Relaxed structures: Mg2InVO6

One point defect at a time was put into Mg2InVO6: V vacancy; In vacancy; V-on-In antisite. The perfect cell has 40 atoms. Its lattice was held, and the atoms relaxed.

Mg2InVO6 (R3), relaxed in PBEsol (VASP):
{"group": "R3", "cell": {"a": 5.165, "c": 13.794}, "sites": [["In", "3a", 0, 0, 0.2826], ["Mg", "3a", 0, 0, 0.5032], ["Mg", "3a", 0, 0, 0.9996], ["O", "9b", 0.0376, 0.3433, 0.4017], ["O", "9b", 0.0555, 0.679, 0.5601], ["V", "3a", 0, 0, 0.7921]]}

A neutral V vacancy in Mg2InVO6 (R3), 40-atom cell, spin-polarized, relaxed in PBEsol (VASP):
{"group": "R3", "cell": {"a": 10.329, "c": 13.794}, "sites": [["In", "3a", 0, 0, 0.7211], ["In", "9b", 0.1634, 0.8241, 0.053], ["Mg", "3a", 0, 0, 0.0018], ["Mg", "3a", 0, 0, 0.4993], ["Mg", "9b", 0.1651, 0.3368, 0.8339], ["Mg", "9b", 0.1653, 0.3371, 0.3339], ["O", "9b", 0.0148, 0.3414, 0.5949], ["O", "9b", 0.0195, 0.8505, 0.6002], ["O", "9b", 0.0304, 0.1867, 0.4385], ["O", "9b", 0.0333, 0.6877, 0.4441], ["O", "9b", 0.1466, 0.6835, 0.9345], ["O", "9b", 0.158, 0.472, 0.44], ["O", "9b", 0.1587, 0.0122, 0.0914], ["O", "9b", 0.1594, 0.6781, 0.599], ["V", "9b", 0.0034, 0.5018, 0.2093]]}

A neutral V vacancy in Mg2InVO6 (R3), 40-atom cell, spin-polarized, relaxed in r2SCAN (VASP):
{"group": "R3", "cell": {"a": 10.313, "c": 13.809}, "sites": [["In", "3a", 0, 0, 0.7191], ["In", "9b", 0.1615, 0.8255, 0.0542], ["Mg", "3a", 0, 0, 0.4982], ["Mg", "3a", 0, 0, 0.9984], ["Mg", "9b", 0.1636, 0.3386, 0.3359], ["Mg", "9b", 0.165, 0.334, 0.8342], ["O", "9b", 0.017, 0.3447, 0.5966], ["O", "9b", 0.0186, 0.8492, 0.5991], ["O", "9b", 0.0276, 0.1861, 0.4383], ["O", "9b", 0.0341, 0.6884, 0.4428], ["O", "9b", 0.1451, 0.6798, 0.9334], ["O", "9b", 0.1557, 0.674, 0.5994], ["O", "9b", 0.1576, 0.0168, 0.0921], ["O", "9b", 0.1583, 0.4734, 0.4409], ["V", "9b", 0.0013, 0.5018, 0.2083]]}

A neutral In vacancy in Mg2InVO6 (R3), 40-atom cell, spin-polarized, relaxed in PBEsol (VASP):
{"group": "R3", "cell": {"a": 10.329, "c": 13.794}, "sites": [["In", "9b", 0, 0.5006, 0.7172], ["Mg", "3a", 0, 0, 0.0014], ["Mg", "3a", 0, 0, 0.5121], ["Mg", "9b", 0.1666, 0.8323, 0.8309], ["Mg", "9b", 0.1668, 0.8234, 0.331], ["O", "9b", 0.017, 0.8392, 0.5903], ["O", "9b", 0.0197, 0.346, 0.6029], ["O", "9b", 0.027, 0.6839, 0.437], ["O", "9b", 0.0301, 0.1927, 0.4386], ["O", "9b", 0.1444, 0.0051, 0.1077], ["O", "9b", 0.145, 0.4498, 0.4411], ["O", "9b", 0.1559, 0.6676, 0.5962], ["O", "9b", 0.1622, 0.1482, 0.2656], ["V", "3a", 0, 0, 0.2095], ["V", "9b", 0.1667, 0.83, 0.5444]]}

A neutral In vacancy in Mg2InVO6 (R3), 40-atom cell, spin-polarized, relaxed in r2SCAN (VASP):
{"group": "R3", "cell": {"a": 10.313, "c": 13.809}, "sites": [["In", "9b", 0.0005, 0.5004, 0.7161], ["Mg", "3a", 0, 0, 0.0005], ["Mg", "3a", 0, 0, 0.5094], ["Mg", "9b", 0.1646, 0.8296, 0.8321], ["Mg", "9b", 0.1672, 0.8248, 0.3322], ["O", "9b", 0.0161, 0.8398, 0.5926], ["O", "9b", 0.0186, 0.346, 0.6013], ["O", "9b", 0.0271, 0.6857, 0.4378], ["O", "9b", 0.0298, 0.1939, 0.4402], ["O", "9b", 0.1455, 0.0067, 0.1073], ["O", "9b", 0.1476, 0.4579, 0.4396], ["O", "9b", 0.1561, 0.6689, 0.5957], ["O", "9b", 0.1621, 0.1492, 0.2656], ["V", "3a", 0, 0, 0.2081], ["V", "9b", 0.0011, 0.5028, 0.2106]]}

A neutral V-on-In antisite in Mg2InVO6 (R3), 40-atom cell, spin-polarized, relaxed in PBEsol (VASP):
{"group": "R3", "cell": {"a": 10.329, "c": 13.794}, "sites": [["In", "9b", 0.0041, 0.5038, 0.7147], ["Mg", "3a", 0, 0, 0.4927], ["Mg", "3a", 0, 0, 0.9988], ["Mg", "9b", 0.0043, 0.5027, 0.4987], ["Mg", "9b", 0.1644, 0.3337, 0.3323], ["O", "9b", 0.0145, 0.853, 0.6043], ["O", "9b", 0.0219, 0.3483, 0.5959], ["O", "9b", 0.0275, 0.1949, 0.4407], ["O", "9b", 0.0312, 0.694, 0.4433], ["O", "9b", 0.1482, 0.0097, 0.1073], ["O", "9b", 0.1499, 0.6693, 0.6008], ["O", "9b", 0.1587, 0.0104, 0.7639], ["O", "9b", 0.1622, 0.1501, 0.2667], ["V", "3a", 0, 0, 0.2072], ["V", "3a", 0, 0, 0.7117], ["V", "9b", 0.011, 0.5125, 0.2108]]}

A neutral V-on-In antisite in Mg2InVO6 (R3), 40-atom cell, spin-polarized, relaxed in r2SCAN (VASP):
{"group": "R3", "cell": {"a": 10.313, "c": 13.809}, "sites": [["In", "9b", 0.005, 0.5045, 0.7151], ["Mg", "3a", 0, 0, 0.4937], ["Mg", "3a", 0, 0, 0.9988], ["Mg", "9b", 0.0053, 0.5036, 0.4994], ["Mg", "9b", 0.1645, 0.3346, 0.3328], ["O", "9b", 0.0009, 0.8155, 0.9353], ["O", "9b", 0.0121, 0.8528, 0.6038], ["O", "9b", 0.0221, 0.3488, 0.596], ["O", "9b", 0.0262, 0.1932, 0.4397], ["O", "9b", 0.032, 0.6942, 0.4434], ["O", "9b", 0.1492, 0.0113, 0.1078], ["O", "9b", 0.1575, 0.009, 0.7634], ["O", "9b", 0.1608, 0.1504, 0.266], ["V", "3a", 0, 0, 0.2075], ["V", "3a", 0, 0, 0.7098], ["V", "9b", 0.0099, 0.5115, 0.2102]]}
